Relaxed structures: NaYS2

One point defect at a time was put into NaYS2: Na vacancy; Y vacancy; Na interstitial. The perfect cell has 28 atoms. Its lattice was held, and the atoms relaxed.

A neutral Na vacancy in NaYS2 (R-3m), 28-atom cell, relaxed in r2SCAN (VASP):
{"group": "R-3", "cell": {"a": 10.51, "c": 19.812}, "sites": [["Na", "18f", 0.0509, 0.8078, 0.6674], ["S", "6c", 0, 0, 0.2424], ["S", "18f", 0.0486, 0.8059, 0.9086], ["S", "18f", 0.0486, 0.8109, 0.4233], ["Y", "3b", 0, 0, 0.5], ["Y", "18f", 0.0476, 0.8108, 0.1645]]}

A neutral Na vacancy in NaYS2 (R-3m), 28-atom cell, relaxed in PBEsol (VASP):
{"group": "R-3", "cell": {"a": 10.409, "c": 19.75}, "sites": [["Na", "18f", 0.0509, 0.2427, 0.1669], ["S", "6c", 0, 0, 0.2579], ["S", "18f", 0.0483, 0.2418, 0.4083], ["S", "18f", 0.0488, 0.2378, 0.9238], ["Y", "3a", 0, 0, 0], ["Y", "18f", 0.0472, 0.2367, 0.6647]]}

A neutral Na interstitial in NaYS2 (R-3m), 28-atom cell, relaxed in r2SCAN (VASP):
{"group": "R3", "cell": {"a": 10.51, "c": 19.812}, "sites": [["Na", "3a", 0, 0, 0.1391], ["Na", "3a", 0, 0, 0.4995], ["Na", "9b", 0.0516, 0.6048, 0.8359], ["Na", "9b", 0.1397, 0.4297, 0.4986], ["S", "3a", 0, 0, 0.2627], ["S", "3a", 0, 0, 0.7441], ["S", "9b", 0.0468, 0.8061, 0.9204], ["S", "9b", 0.0518, 0.814, 0.4092], ["S", "9b", 0.1411, 0.4304, 0.2567], ["S", "9b", 0.1466, 0.4316, 0.7418], ["Y", "3a", 0, 0, 0.9877], ["Y", "9b", 0.0449, 0.8093, 0.667], ["Y", "9b", 0.1419, 0.4253, 0.0001]]}

A neutral Na interstitial in NaYS2 (R-3m), 28-atom cell, relaxed in PBEsol (VASP):
{"group": "R3", "cell": {"a": 10.409, "c": 19.75}, "sites": [["Na", "3a", 0, 0, 0.5003], ["Na", "3a", 0, 0, 0.8599], ["Na", "9b", 0.0434, 0.238, 0.1682], ["Na", "9b", 0.1123, 0.7286, 0.4978], ["S", "3a", 0, 0, 0.2561], ["S", "3a", 0, 0, 0.7364], ["S", "9b", 0.0437, 0.2362, 0.4095], ["S", "9b", 0.0488, 0.2354, 0.9254], ["S", "9b", 0.1392, 0.7132, 0.7457], ["S", "9b", 0.148, 0.7189, 0.258], ["Y", "3a", 0, 0, 0.0118], ["Y", "9b", 0.0503, 0.2418, 0.6667], ["Y", "9b", 0.1425, 0.7112, 0.9996]]}
